Relaxed structures: TiO2

In TiO2, every Ti atom was replaced by Ge, Zr, Sn or Hf. Each began in the structure of TiO2, and the atoms and the lattice relaxed within its symmetry.

GeO2 (I41/amd), relaxed in LDA (Quantum ESPRESSO):
{"group": "I4_1/amd", "origin": 2, "cell": {"a": 3.69, "c": 9.031}, "sites": [["Ge", "4b", 0, 0.25, 0.375], ["O", "8e", 0, 0.25, 0.1683]]}

HfO2 (I41/amd), relaxed in LDA (Quantum ESPRESSO):
{"group": "I4_1/amd", "origin": 2, "cell": {"a": 3.956, "c": 10.43}, "sites": [["Hf", "4b", 0, 0.25, 0.375], ["O", "8e", 0, 0.25, 0.1728]]}

SnO2 (I41/amd), held on the lattice of TiO2, relaxed in LDA (Quantum ESPRESSO):
{"group": "I4_1/amd", "origin": 2, "cell": {"a": 3.745, "c": 9.453}, "sites": [["O", "8e", 0, 0.25, 0.1625], ["Sn", "4b", 0, 0.25, 0.375]]}
